Sc4HfGeSi2O14 (Cm)

Sc4HfGeSi2O14 was modelled from In2GeSiO7 (Cm; itself made from In2Si2O7 by substitution) by replacing 50% of the Ge by Hf in an ordered pattern, then replacing In by Sc.

VASP relaxed the cell in r2SCAN, with PBE PAW potentials (O, Si, Sc_sv, Ge_d, Hf_pv), a 520 eV cutoff, Gaussian smearing of 0.02 eV. That geometry also served for the hybrid HSE06 (VASP). A copy was also relaxed with PBEsol (VASP).

Computing times, on virtual CPUs of a shared Intel Xeon server
Method | k-points | One run
r2SCAN (VASP) | 4×3×3 | not given
r2SCAN (GPAW) | 4×3×3 | 31 min on 8 CPUs
PBEsol (VASP) | 4×3×3 | not given
rSCAN (VASP) | 4×3×3 | not given
HSE06 (VASP) | 2×2×2 | not given
One run is the wall time to compute the 22-atom cell from scratch, at fixed geometry with those k-points, plus any analysis of its bands, orbitals and charges, which differs between methods.

Monoclinic, Cm (No. 8), with a = 10.670 Å, b = 8.678 Å, c = 6.535 Å, β = 114.5°
O 4b (0.4035, 0.309, 0.155), 4b (0.3957, 0.167, 0.631), 4b (0.1171, 0.346, 0.385), 4b (0.1041, 0.156, 0.873), 2a (0.7754, 0, 0.751), 2a (0.2540, 0, 0.242), 2a (0.6081, 0, 0.012), 2a (0.1262, 0, 0.519), 2a (0.8500, 0, 0.425), 2a (0.3412, 0, 0.930)
Si 2a (0.7113, 0, 0.481), 2a (0.1990, 0, 0.974)
Hf 2a (0.7999, 0, 0.061)
Ge 2a (0.2940, 0, 0.529)
Sc 4b (0.4915, 0.187, 0.990), 4b (0.0085, 0.199, 0.504)

Property | Method and value
Band gap (eV) | r2SCAN gives 4.97, HSE06 gives 6.37, PBEsol gives 4.42
Formation energy (eV/atom) | r2SCAN gives −3.357, PBEsol gives −3.159
Volume per atom (Å³) | r2SCAN gives 12.52, PBEsol gives 12.42
Harmonic-mean electron mass (m_e) | r2SCAN gives 2.361, PBEsol gives 2.323

In r2SCAN the gap is indirect; the valence edge is mainly O p; the conduction edge is mainly Sc d.

At 0 K, the machine-learned potential MACE-MPA-0 finds no imaginary vibration at the zone centre.